Relaxed structures: MgCdZn2O4

In MgCdZn2O4, every O atom was replaced by S, Se or Te. Each began in the structure of MgCdZn2O4, and the atoms and the lattice relaxed within its symmetry.

MgCdZn2O4 (P-42m), relaxed in mBEEF (VASP):
{"group": "P-42m", "cell": {"a": 4.711, "c": 4.702}, "sites": [["Cd", "1d", 0.5, 0.5, 0], ["Mg", "1a", 0, 0, 0], ["O", "4n", 0.231, 0.231, 0.7364], ["Zn", "2f", 0, 0.5, 0.5]]}

MgCdZn2S4 (P-42m), relaxed in mBEEF (VASP):
{"group": "P-42m", "cell": {"a": 5.584, "c": 5.663}, "sites": [["Cd", "1d", 0.5, 0.5, 0], ["Mg", "1a", 0, 0, 0], ["S", "4n", 0.2428, 0.2428, 0.733], ["Zn", "2f", 0, 0.5, 0.5]]}

MgCdZn2Se4 (P-42m), relaxed in mBEEF (VASP):
{"group": "P-42m", "cell": {"a": 5.843, "c": 5.982}, "sites": [["Cd", "1d", 0.5, 0.5, 0], ["Mg", "1a", 0, 0, 0], ["Se", "4n", 0.2439, 0.2439, 0.7337], ["Zn", "2f", 0, 0.5, 0.5]]}

MgCdZn2Te4 (P-42m), relaxed in mBEEF (VASP):
{"group": "P-42m", "cell": {"a": 6.271, "c": 6.429}, "sites": [["Cd", "1d", 0.5, 0.5, 0], ["Mg", "1a", 0, 0, 0], ["Te", "4n", 0.2471, 0.2471, 0.7338], ["Zn", "2f", 0, 0.5, 0.5]]}
